Relaxed structures: SrCaSiO4

One point defect at a time was put into SrCaSiO4: Si vacancy; Li interstitial. The perfect cell has 28 atoms. Its lattice was held, and the atoms relaxed.

SrCaSiO4 (P21/m), relaxed in r2SCAN:
{"group": "P2_1/m", "cell": {"a": 5.452, "b": 5.614, "c": 6.727, "beta": 108.58}, "sites": [["Ca", "2e", 0.3057, 0.75, 0.9668], ["O", "2e", 0.0643, 0.25, 0.3345], ["O", "2e", 0.0822, 0.25, 0.9425], ["O", "4f", 0.4522, 0.0221, 0.2396], ["Si", "2e", 0.2539, 0.25, 0.1889], ["Sr", "2e", 0.2065, 0.75, 0.4281]]}

A neutral Si vacancy in SrCaSiO4 (P21/m), 28-atom cell, relaxed in r2SCAN:
27
Lattice="3.3256 0 6.3677 -5.4521 5.6138 0.0144 -5.4521 -5.6138 0.0144" pbc="T T T"
Ca -1.73 -1.595 0.312
Ca -7.182 -1.211 0.327
O -6.001 1.403 0.395
Si -4.455 -1.535 1.269
Si -4.455 4.342 1.269
O -3.464 -0.25 1.425
O -3.464 3.057 1.425
O -3.51 -2.812 1.619
O -8.962 0.005 1.633
O -5.777 -1.482 2.221
O -0.325 -1.325 2.207
Sr -4.962 1.403 2.737
Sr -5.121 -4.21 2.972
Sr -2.207 -1.896 3.737
Sr -7.659 -0.911 3.752
O -6.896 1.403 3.965
O -1.697 1.403 4.301
O -4.022 0.105 4.858
O -4.022 2.702 4.858
O -4.145 -3.047 5.08
O 1.308 0.24 5.065
Si -3.07 1.403 5.177
O -3.581 -4.21 5.755
Ca -6.063 1.403 5.954
O -1.632 -1.754 6.104
O -1.632 4.561 6.104
Ca -0.403 1.403 6.23

A neutral Si vacancy in SrCaSiO4 (P21/m), 28-atom cell, relaxed in PBEsol:
27
Lattice="3.3264 0 6.3327 -5.4426 5.5896 0.0087 -5.4426 -5.5896 0.0087" pbc="T T T"
Ca -1.728 -1.571 0.309
Ca -7.17 -1.224 0.318
O -5.973 1.397 0.41
Si -4.451 -1.531 1.258
Si -4.451 4.326 1.258
O -3.453 -0.241 1.402
O -3.453 3.036 1.402
O -3.495 -2.809 1.618
O -8.938 0.014 1.627
O -5.78 -1.477 2.214
O -0.337 -1.318 2.205
Sr -4.928 1.397 2.721
Sr -5.124 -4.192 2.941
Sr -2.193 -1.921 3.712
Sr -7.635 -0.874 3.721
O -6.857 1.397 3.939
O -1.683 1.397 4.264
O -4.02 0.097 4.836
O -4.02 2.698 4.836
O -4.138 -3.034 5.023
O 1.305 0.239 5.015
Si -3.055 1.397 5.154
O -3.579 -4.192 5.699
Ca -6.021 1.397 5.919
O -1.638 -1.775 6.057
O -1.638 4.57 6.057
Ca -0.397 1.397 6.179

A neutral Li interstitial in SrCaSiO4 (P21/m), 28-atom cell, relaxed in r2SCAN:
29
Lattice="3.3256 0 6.3677 -5.4521 5.6138 0.0144 -5.4521 -5.6138 0.0144" pbc="T T T"
O -6.067 -4.21 0.23
Ca -7.174 -1.509 0.222
Ca -1.722 -1.297 0.207
O -6.072 1.403 0.598
Si -4.45 -1.503 1.222
Si -4.45 4.31 1.222
O -3.428 -2.769 1.517
O -8.88 -0.038 1.531
O -3.497 -0.2 1.55
O -3.497 3.007 1.55
Li -7.736 1.403 2.001
O -5.794 -1.604 2.142
O -0.342 -1.202 2.128
Sr -5.387 -4.21 2.714
Sr -4.926 1.403 2.858
Sr -2.297 -1.33 3.685
Sr -2.297 4.137 3.685
O -7.279 1.403 4.031
O -1.765 1.403 4.42
O -4.116 -2.919 4.747
O 1.336 0.112 4.732
Si -3.156 -4.21 5.021
O -4.058 0.13 4.978
O -4.058 2.677 4.978
Si -3.099 1.403 5.372
O -1.529 -1.511 6.019
Ca -5.944 1.403 6.021
O -1.529 4.317 6.019
Ca -0.333 1.403 6.214

A neutral Li interstitial in SrCaSiO4 (P21/m), 28-atom cell, relaxed in PBEsol:
29
Lattice="3.3264 0 6.3327 -5.4426 5.5896 0.0087 -5.4426 -5.5896 0.0087" pbc="T T T"
O -6.036 -4.192 0.247
Ca -7.166 -1.499 0.217
Ca -1.724 -1.296 0.208
O -6.049 1.397 0.6
Si -4.452 -1.489 1.21
Si -4.452 4.284 1.21
O -3.42 -2.759 1.502
O -3.484 -0.185 1.541
O -8.863 -0.035 1.511
O -3.484 2.98 1.541
Li -7.706 1.397 1.983
O -5.801 -1.598 2.136
O -0.358 -1.197 2.127
Sr -5.363 -4.192 2.693
Sr -4.909 1.397 2.837
Sr -2.297 -1.326 3.658
Sr -2.297 4.121 3.658
O -7.24 1.397 3.994
O -1.746 1.397 4.369
O -4.105 -2.899 4.72
O 1.337 0.104 4.711
O -4.054 0.122 4.935
O -4.054 2.673 4.935
Si -3.132 -4.192 4.996
Si -3.082 1.397 5.332
O -1.533 -1.492 5.964
Ca -5.921 1.397 5.98
O -1.533 4.287 5.964
Ca -0.33 1.397 6.166
